Computed properties of Ti3Mo (Immm)

This crystal was built from V3Mo (Immm) by replacing V by Ti.

We optimised the atoms and lattice with plane-wave PBEsol in our DFT code, keeping the symmetry. For comparison we relaxed it with the machine-learned potential PET-OMAD-S.

Computing times, on virtual CPUs of a shared Intel Xeon server
Method | k-points | One run
PBEsol (our DFT code) | 12×12×12 | 91 s on 1 CPU
r2SCAN (our DFT code) | 12×12×12 | 2 min on 1 CPU
MS0 (VASP) | 12×12×12 | not given
HSE06 (our DFT code) | 10×10×10 | 2.5 min on 6 CPUs
HISS (our DFT code) | 10×10×10 | 96 s on 6 CPUs
PET-OMAD-S | n/a | under 1 s on 1 CPU
One run is the wall time to compute the 4-atom cell from scratch, at fixed geometry with those k-points, plus any analysis of its bands, orbitals and charges, which differs between methods.

The plasma energy is the unscreened one, from the bands' slopes on the Fermi surface, which was sampled on a fine grid of its own, and not on the k-mesh. It is not the plasmon's energy, which is shifted by transitions between bands. Among metals that have been measured, Drude fits to optical data mostly come within 10% of such values for simple and noble metals. They are up to about 40% lower for transition metals and their compounds, and lower still for strongly correlated ones. The mean over directions is a root mean square. The resistivity is only the part that phonons cause in a perfect, ordered crystal, by the Boltzmann equation with harmonic phonons and no thermal expansion. In tests, half of 74 compounds measured 1.1 to 2 times r2SCAN's value, or 1.2 to 2.1 times PBEsol's, in part from their defects. A quarter measured more, carbides often several times as much, and a few about a third less than was computed. With a mean free path under about 3 nm a real metal's resistivity begins to saturate. That is left out, and may be why PBEsol puts titanium's and vanadium's about 25% high. Vanadium's is 60% high in r2SCAN, which makes its coupling too strong. The mean over directions is the inverse of the mean conductivity, and is near a polycrystal's value.

data_Ti3Mo
_symmetry_space_group_name_H-M 'Immm'
_symmetry_Int_Tables_number 71
_cell_length_a 3.158
_cell_length_b 4.534
_cell_length_c 8.978
_cell_angle_alpha 90
_cell_angle_beta 90
_cell_angle_gamma 90
loop_
_atom_site_label
_atom_site_fract_x
_atom_site_fract_y
_atom_site_fract_z
Ti1 0 0 0
Ti2 0 0.5 0.2267
Mo1 0 0 0.5

At 0 K, PBEsol finds no imaginary vibration in a supercell of 500 atoms.

Method | Formation energy (eV/atom) | Volume per atom (Å³) | Resistivity from phonons at 300 K (mean over directions), in μΩ cm | Drude plasma energy (mean over directions), in eV
PBEsol | −0.067 | 16.07 | 48.4 | 4.58
PET-OMAD-S | −0.055 | 16.00 | n/a | n/a

It has no band gap in PBEsol, and the states at the Fermi level are mainly Ti d. It has none in HSE06 or HISS either.